Ti2Pb3C3Sn2 (P3m1)

This crystal was modelled from Ge2Si3C3Sn2 (P3m1; itself made from SiC by substitution) by replacing Ge by Pb, then replacing Pb by Ti, then replacing Si by Pb.

Structure relaxed by PBEsol in the program VASP. Relaxed separately: the machine-learned potential PET-OMat-S.

Computing times, on virtual CPUs of a shared server
Method | k-points | One run
PBEsol (VASP) | 11×11×2 | 3.5 min on 12 CPUs
PET-OMat-S | n/a | under 1 s on 1 CPU
One run is the wall time to compute the 10-atom cell from scratch, at fixed geometry with those k-points, plus any analysis of its bands, orbitals and charges, which differs between methods.

A machine-learned potential finds that this structure, once disturbed, distorts and gains at least 180 meV per atom. The density of states is a broadened average over interpolated bands, and can be 20% or more from the value at the Fermi level itself. The formation energy's elemental references include diamond-cubic C. The spins were started parallel, and another order may lie lower.

data_Ti2Pb3C3Sn2
_symmetry_space_group_name_H-M 'P3m1'
_symmetry_Int_Tables_number 156
_cell_length_a 3.488
_cell_length_b 3.488
_cell_length_c 19.346
_cell_angle_alpha 90
_cell_angle_beta 90
_cell_angle_gamma 120
loop_
_atom_site_label
_atom_site_fract_x
_atom_site_fract_y
_atom_site_fract_z
C1 0.3333 0.6667 0.9616
C2 0.6667 0.3333 0.1246
C3 0.3333 0.6667 0.543
Pb1 0.3333 0.6667 0.8474
Pb2 0.6667 0.3333 0.0105
Pb3 0 0 0.1794
Ti1 0 0 0.3275
Ti2 0.6667 0.3333 0.7345
Sn1 0.3333 0.6667 0.4336
Sn2 0.6667 0.3333 0.5879

Property | Method and value
Formation energy (eV/atom) | PBEsol gives 1.029, PET-OMat-S gives 1.007
Spin moment per atom (μB) | PBEsol gives 0.24
Volume per atom (Å³) | PBEsol gives 20.38, PET-OMat-S gives 21.24
Density of states at E_F (states/eV per atom) | PBEsol gives 0.75

It has no band gap in PBEsol, and the states at the Fermi level are mainly Ti d.

At 0 K, PET-OMat-S finds it unstable, with imaginary vibration at the zone centre (down to 40i cm⁻¹). In PBEsol it is unstable against its elements.